Relaxed structures: LaLuO3

The crystal structure of LaLuO3 at 4 GPa was changed from R-3c to P63/mmc or Pnma. The composition was held, and the atoms and the lattice relaxed at 4 GPa within each structure's symmetry.

LaLuO3 (R-3c), at 4 GPa, relaxed in PBEsol+D3 (SIESTA):
{"group": "R-3c", "cell": {"a": 5.897, "c": 13.954}, "sites": [["La", "6a", 0, 0, 0.25], ["Lu", "6b", 0, 0, 0], ["O", "18e", 0, 0.3916, 0.25]]}

LaLuO3 (P63/mmc), at 4 GPa, relaxed in PBEsol (VASP):
{"group": "P6_3/mmc", "cell": {"a": 3.759, "c": 12.591}, "sites": [["La", "2a", 0, 0, 0], ["Lu", "2c", "1/3", "2/3", 0.25], ["O", "2b", 0, 0, 0.25], ["O", "4f", "1/3", "2/3", 0.0804]]}

LaLuO3 (P63/mmc), at 4 GPa, relaxed in PBEsol+D3 (SIESTA):
{"group": "P6_3/mmc", "cell": {"a": 3.758, "c": 12.532}, "sites": [["La", "2a", 0, 0, 0], ["Lu", "2c", "1/3", "2/3", 0.25], ["O", "2b", 0, 0, 0.25], ["O", "4f", "1/3", "2/3", 0.0804]]}

LaLuO3 (Pnma), at 4 GPa, relaxed in PBEsol (VASP):
{"group": "Pnma", "cell": {"a": 5.94, "b": 8.24, "c": 5.743}, "sites": [["La", "4c", 0.0519, 0.25, 0.9848], ["Lu", "4b", 0, 0, 0.5], ["O", "4c", 0.0517, 0.75, 0.6231], ["O", "8d", 0.1959, 0.5649, 0.194]]}

LaLuO3 (Pnma), at 4 GPa, relaxed in PBEsol+D3 (SIESTA):
{"group": "Pnma", "cell": {"a": 5.933, "b": 8.211, "c": 5.733}, "sites": [["La", "4c", 0.052, 0.25, 0.9849], ["Lu", "4b", 0, 0, 0.5], ["O", "4c", 0.0504, 0.75, 0.6206], ["O", "8d", 0.1969, 0.5637, 0.1949]]}
